Relaxed structures: PtAuO2

In PtAuO2, every O atom was replaced by S or Se. Each began in the structure of PtAuO2, and the atoms and the lattice relaxed within its symmetry.

PtAuS2 (P2/m), relaxed in PBEsol (VASP):
{"group": "P2/m", "cell": {"a": 6.668, "b": 3.535, "c": 7.281, "beta": 117.15}, "sites": [["Au", "1a", 0, 0, 0], ["Au", "1c", 0, 0, 0.5], ["Pt", "1d", 0.5, 0, 0], ["Pt", "1h", 0.5, 0.5, 0.5], ["S", "2m", 0.237, 0, 0.3483], ["S", "2n", 0.3829, 0.5, 0.7701]]}

PtAuS2 (P2/m), relaxed in LDA (SIESTA):
{"group": "P2/m", "cell": {"a": 6.538, "b": 3.487, "c": 7.245, "beta": 115.67}, "sites": [["Au", "1a", 0, 0, 0], ["Au", "1c", 0, 0, 0.5], ["Pt", "1d", 0.5, 0, 0], ["Pt", "1h", 0.5, 0.5, 0.5], ["S", "2m", 0.2396, 0, 0.3433], ["S", "2n", 0.3699, 0.5, 0.7675]]}

PtAuSe2 (P2/m), relaxed in PBEsol (VASP):
{"group": "P2/m", "cell": {"a": 6.892, "b": 3.712, "c": 7.576, "beta": 115.82}, "sites": [["Au", "1a", 0, 0, 0], ["Au", "1c", 0, 0, 0.5], ["Pt", "1d", 0.5, 0, 0], ["Pt", "1h", 0.5, 0.5, 0.5], ["Se", "2m", 0.2412, 0, 0.3446], ["Se", "2n", 0.3647, 0.5, 0.7675]]}

PtAuSe2 (P2/m), relaxed in LDA (SIESTA):
{"group": "P2/m", "cell": {"a": 6.746, "b": 3.661, "c": 7.569, "beta": 113.23}, "sites": [["Au", "1a", 0, 0, 0], ["Au", "1c", 0, 0, 0.5], ["Pt", "1d", 0.5, 0, 0], ["Pt", "1h", 0.5, 0.5, 0.5], ["Se", "2m", 0.2455, 0, 0.3365], ["Se", "2n", 0.349, 0.5, 0.7657]]}
